Relaxed structures: CaLa2Zn

Films of CaLa2Zn with (110) faces were cut to different thicknesses. Each has the bulk's composition, and bare surfaces. The in-plane lattice was held at the bulk's, and all atoms relaxed.

CaLa2Zn (P4mm), relaxed in PBEsol:
{"group": "P4mm", "cell": {"a": 3.642, "c": 9.049}, "sites": [["Ca", "1a", 0, 0, 0.0001], ["La", "1a", 0, 0, 0.4019], ["La", "1b", 0.5, 0.5, 0.6751], ["Zn", "1b", 0.5, 0.5, 0.1975]]}

CaLa2Zn (P4mm), relaxed in r2SCAN+SOC:
{"group": "P4mm", "cell": {"a": 3.703, "c": 9.388}, "sites": [["Ca", "1a", 0, 0, 0.0048], ["La", "1a", 0, 0, 0.3959], ["La", "1b", 0.5, 0.5, 0.6774], ["Zn", "1b", 0.5, 0.5, 0.1965]]}

The (110) surface of CaLa2Zn (P4mm), 5.2 Å film, relaxed in r2SCAN:
8
Lattice="9.3703 0 0 0 5.2386 0 0 0 15.5803" pbc="T T F"
La 5.72 2.619 6.332
Ca 0.016 2.619 6.401
Zn 7.456 0 6.772
La 2.975 0 6.892
La 2.975 2.619 8.689
Zn 7.456 2.619 8.808
Ca 0.016 0 9.18
La 5.72 0 9.248

The (110) surface of CaLa2Zn (P4mm), 5.2 Å film, relaxed in PBEsol:
8
Lattice="9.0481 0 0 0 5.1504 0 0 0 15.5803" pbc="T T F"
La 5.478 2.575 6.317
Ca 0.05 2.575 6.373
Zn 7.2 0 6.819
La 2.884 0 6.915
La 2.884 2.575 8.665
Zn 7.2 2.575 8.762
Ca 0.05 0 9.208
La 5.478 0 9.264

The (110) surface of CaLa2Zn (P4mm), 5.2 Å film, relaxed in r2SCAN+SOC:
8
Lattice="9.3905 0 0 0 5.2357 0 0 0 15.5803" pbc="T T F"
La 5.731 2.618 6.336
Ca 0.018 2.618 6.403
Zn 7.474 0 6.774
La 2.98 0 6.889
La 2.98 2.618 8.692
Zn 7.474 2.618 8.806
Ca 0.018 0 9.177
La 5.731 0 9.245

The (110) surface of CaLa2Zn (P4mm), 7.7 Å film, relaxed in r2SCAN:
12
Lattice="9.3703 0 0 0 5.2386 0 0 0 18.1605" pbc="T T F"
Ca 0.013 2.619 6.482
La 5.762 2.619 6.498
Zn 7.488 0 6.582
La 3.012 0 6.975
La 5.61 0 9.08
Ca 9.218 0 9.08
La 3.011 2.619 9.08
Zn 7.483 2.619 9.08
La 3.012 0 11.185
Zn 7.488 0 11.578
Ca 0.013 2.619 11.678
La 5.762 2.619 11.663

The (110) surface of CaLa2Zn (P4mm), 7.7 Å film, relaxed in PBEsol:
12
Lattice="9.0481 0 0 0 5.1504 0 0 0 18.1605" pbc="T T F"
Ca 0.048 2.575 6.485
Zn 7.221 0 6.623
La 5.502 2.575 6.561
La 2.935 0 7.007
La 5.377 0 9.08
Ca 8.961 0 9.08
La 2.878 2.575 9.08
Zn 7.255 2.575 9.08
La 2.935 0 11.154
Zn 7.221 0 11.538
La 5.502 2.575 11.599
Ca 0.048 2.575 11.676

The (110) surface of CaLa2Zn (P4mm), 7.7 Å film, relaxed in r2SCAN+SOC:
12
Lattice="9.3905 0 0 0 5.2357 0 0 0 18.1605" pbc="T T F"
Ca 0.012 2.618 6.485
La 5.775 2.618 6.497
Zn 7.506 0 6.584
La 3.014 0 6.971
La 5.626 0 9.08
Ca 9.24 0 9.08
La 3.023 2.618 9.08
Zn 7.495 2.618 9.08
La 3.014 0 11.19
Zn 7.506 0 11.576
Ca 0.012 2.618 11.676
La 5.775 2.618 11.664

The (110) surface of CaLa2Zn (P4mm), 10.3 Å film, relaxed in r2SCAN:
16
Lattice="9.3703 0 0 0 5.2386 0 0 0 20.7408" pbc="T T F"
La 5.732 2.619 6.424
Ca 0.067 2.619 6.457
Zn 7.47 0 6.651
La 3.01 0 7.012
Zn 7.524 2.619 8.894
La 3.001 2.619 9.002
Ca 9.276 0 9.116
La 5.625 0 9.195
La 5.625 2.619 11.545
Ca 9.276 2.619 11.625
La 3.001 0 11.739
Zn 7.524 0 11.847
La 3.01 2.619 13.729
Zn 7.47 2.619 14.089
Ca 0.067 0 14.284
La 5.732 0 14.317

The (110) surface of CaLa2Zn (P4mm), 10.3 Å film, relaxed in PBEsol:
16
Lattice="9.0481 0 0 0 5.1504 0 0 0 20.7408" pbc="T T F"
Ca 0.092 2.575 6.47
La 5.485 2.575 6.476
Zn 7.198 0 6.711
La 2.932 0 6.997
Zn 7.274 2.575 8.918
La 2.895 2.575 9.03
Ca 9.01 0 9.125
La 5.385 0 9.216
La 5.385 2.575 11.525
Ca 9.01 2.575 11.616
La 2.895 0 11.711
Zn 7.274 0 11.823
La 2.932 2.575 13.744
Zn 7.198 2.575 14.029
Ca 0.092 0 14.27
La 5.485 0 14.265

The (110) surface of CaLa2Zn (P4mm), 10.3 Å film, relaxed in r2SCAN+SOC:
16
Lattice="9.3905 0 0 0 5.2357 0 0 0 20.7408" pbc="T T F"
La 5.744 2.618 6.423
Ca 0.063 2.618 6.451
Zn 7.484 0 6.649
La 3.015 0 7.012
Zn 7.544 2.618 8.89
La 3.002 2.618 9.003
Ca 9.296 0 9.114
La 5.646 0 9.196
La 5.646 2.618 11.545
Ca 9.296 2.618 11.627
La 3.002 0 11.738
Zn 7.544 0 11.851
La 3.015 2.618 13.729
Zn 7.484 2.618 14.092
Ca 0.063 0 14.29
La 5.744 0 14.318

The (110) surface of CaLa2Zn (P4mm), 12.9 Å film, relaxed in r2SCAN:
20
Lattice="9.3703 0 0 0 5.2386 0 0 0 23.321" pbc="T T F"
Ca 0.038 2.619 6.407
La 5.746 2.619 6.419
Zn 7.478 0 6.621
La 2.995 0 6.931
La 2.953 2.619 8.932
Zn 7.521 2.619 8.912
Ca 9.278 0 9.081
La 5.607 0 9.152
La 3.057 0 11.661
Zn 7.57 0 11.661
La 5.753 2.619 11.661
Ca 9.336 2.619 11.661
La 5.607 0 14.169
Ca 9.278 0 14.24
La 2.953 2.619 14.389
Zn 7.521 2.619 14.409
La 2.995 0 16.39
Zn 7.478 0 16.7
Ca 0.038 2.619 16.914
La 5.746 2.619 16.902

The (110) surface of CaLa2Zn (P4mm), 12.9 Å film, relaxed in PBEsol:
20
Lattice="9.0481 0 0 0 5.1504 0 0 0 23.321" pbc="T T F"
Ca 0.07 2.575 6.457
La 5.489 2.575 6.505
Zn 7.205 0 6.696
La 2.928 0 6.968
La 2.871 2.575 9.021
Zn 7.265 2.575 8.963
Ca 9.006 0 9.112
La 5.371 0 9.185
La 2.912 0 11.661
Zn 7.317 0 11.661
Ca 0.005 2.575 11.661
La 5.511 2.575 11.661
La 5.371 0 14.136
Ca 9.006 0 14.209
La 2.871 2.575 14.3
Zn 7.265 2.575 14.358
La 2.928 0 16.353
Zn 7.205 0 16.625
La 5.489 2.575 16.816
Ca 0.07 2.575 16.864

The (110) surface of CaLa2Zn (P4mm), 12.9 Å film, relaxed in r2SCAN+SOC:
20
Lattice="9.3905 0 0 0 5.2357 0 0 0 23.321" pbc="T T F"
Ca 0.036 2.618 6.413
La 5.758 2.618 6.42
Zn 7.495 0 6.624
La 2.997 0 6.929
La 2.969 2.618 8.935
Zn 7.533 2.618 8.916
Ca 9.301 0 9.083
La 5.625 0 9.152
La 3.048 0 11.661
Zn 7.59 0 11.661
La 5.763 2.618 11.661
Ca 9.354 2.618 11.661
La 5.625 0 14.169
Ca 9.301 0 14.238
La 2.969 2.618 14.386
Zn 7.533 2.618 14.405
La 2.997 0 16.392
Zn 7.495 0 16.697
Ca 0.036 2.618 16.908
La 5.758 2.618 16.901
